Relaxed structures: Ga5AlP3As3

In Ga5AlP3As3, one As atom in 9 (next to 4 Ga) was replaced by Si, Ge or Sn. All runs used one cell of 36 atoms, in which the atoms and the lattice relaxed.

Si substituting for As (next to 4 Ga) in Ga5AlP3As3 (P1), 1 in 9, relaxed in PBEsol:
36
Lattice="1.8338 3.9437 -7.6511 6.7034 1.9307 7.6075 8.5542 -5.8992 -0.01" pbc="T T T"
Ga 7.213 -0.058 -6.328
Ga 4.102 1.972 -5.143
P 5.414 0.017 -4.795
Ga 9.381 -1.988 -3.846
Ga 9.425 1.95 -3.825
As 10.801 -0.025 -3.548
As 2.273 1.992 -3.513
Ga 6.353 -0.005 -2.606
Ga 6.361 3.935 -2.612
P 7.658 1.96 -2.261
P 7.656 -1.969 -2.239
Al 11.662 -0.023 -1.264
Al 3.126 1.968 -1.232
As 13.082 -1.966 -0.992
As 4.517 0.003 -0.978
Ga 8.58 1.957 -0.063
Ga 8.573 -1.983 -0.04
Ga 17.081 -0.026 -0.045
P 9.894 -3.94 0.294
P 9.88 -0.016 0.291
P 9.887 3.92 0.271
Ga 13.932 -1.943 1.31
Ga 5.355 -0.013 1.298
Si 15.29 -0.016 1.52
As 6.72 -1.984 1.567
As 6.733 1.961 1.55
Ga 10.811 -3.95 2.49
Ga 10.823 -0.024 2.481
P 12.124 -1.995 2.826
P 3.58 -0.007 2.851
Ga 7.597 1.942 3.813
As 8.98 -0.025 4.096
Ga 13.058 -2.006 5.021
P 5.84 1.947 5.377
Al 9.829 -0.037 6.37
As 11.219 -1.997 6.641

Ge substituting for As (next to 4 Ga) in Ga5AlP3As3 (P1), 1 in 9, relaxed in PBEsol:
36
Lattice="1.8349 3.9471 -7.6579 6.712 1.9341 7.6162 8.5621 -5.9033 -0.0089" pbc="T T T"
Ga 7.201 -0.032 -6.337
Ga 4.104 1.978 -5.146
P 5.412 0.02 -4.794
Ga 9.398 -1.99 -3.82
Ga 9.434 1.953 -3.824
As 10.811 -0.022 -3.545
As 2.276 1.988 -3.513
Ga 6.357 -0.003 -2.605
Ga 6.369 3.939 -2.614
P 7.666 1.963 -2.261
P 7.658 -1.97 -2.231
Al 11.674 -0.02 -1.261
Al 3.136 1.97 -1.234
As 13.094 -1.965 -0.996
As 4.523 0.001 -0.974
Ga 8.59 1.96 -0.064
Ga 8.58 -1.984 -0.034
Ga 0.014 0 -0.013
P 9.912 -3.938 0.295
P 9.889 -0.015 0.294
P 9.905 3.921 0.271
Ga 13.929 -1.965 1.31
Ga 5.362 -0.012 1.301
Ge 15.309 -0.012 1.52
As 6.743 1.959 1.55
As 6.728 -1.981 1.575
Ga 10.819 -3.955 2.497
Ga 10.832 -0.022 2.485
P 12.13 -1.997 2.835
P 3.585 -0.007 2.855
Ga 7.606 1.946 3.811
As 8.987 -0.023 4.1
Ga 13.073 -2.007 5.028
P 5.85 1.95 5.375
Al 9.842 -0.034 6.372
As 11.229 -1.996 6.645

Sn substituting for As (next to 4 Ga) in Ga5AlP3As3 (P1), 1 in 9, spin-polarized, relaxed in PBEsol:
36
Lattice="1.8513 3.9364 -7.6989 6.7642 1.9434 7.6628 8.6261 -5.8953 -0.0161" pbc="T T T"
Ga 7.149 0.062 -6.384
Ga 4.116 1.994 -5.17
P 5.419 0.029 -4.798
Ga 9.507 1.951 -3.827
Ga 9.495 -1.981 -3.71
As 10.907 -0.012 -3.535
As 2.302 1.971 -3.519
Ga 6.403 0.003 -2.608
Ga 6.433 3.94 -2.631
P 7.73 1.962 -2.275
P 7.703 -1.968 -2.203
Al 11.761 -0.006 -1.257
Al 3.182 1.961 -1.25
As 13.192 -1.959 -1.041
As 4.57 -0.007 -0.97
Ga 0.117 0.003 -0.108
Ga 8.661 1.968 -0.077
Ga 8.641 -1.985 -0.015
P 10.03 -3.914 0.283
P 9.966 -0.012 0.298
P 10.025 3.904 0.257
Ga 13.918 -2.049 1.282
Ga 5.404 -0.015 1.31
Sn 15.458 -0.013 1.533
As 6.801 1.959 1.533
As 6.795 -1.978 1.609
Ga 10.88 -3.963 2.517
Ga 10.896 -0.016 2.501
P 12.19 -2.005 2.868
P 3.622 -0.003 2.872
Ga 7.664 1.96 3.794
As 9.047 -0.009 4.114
Ga 13.185 -2 5.056
P 5.922 1.955 5.365
Al 9.928 -0.023 6.382
As 11.32 -1.982 6.662
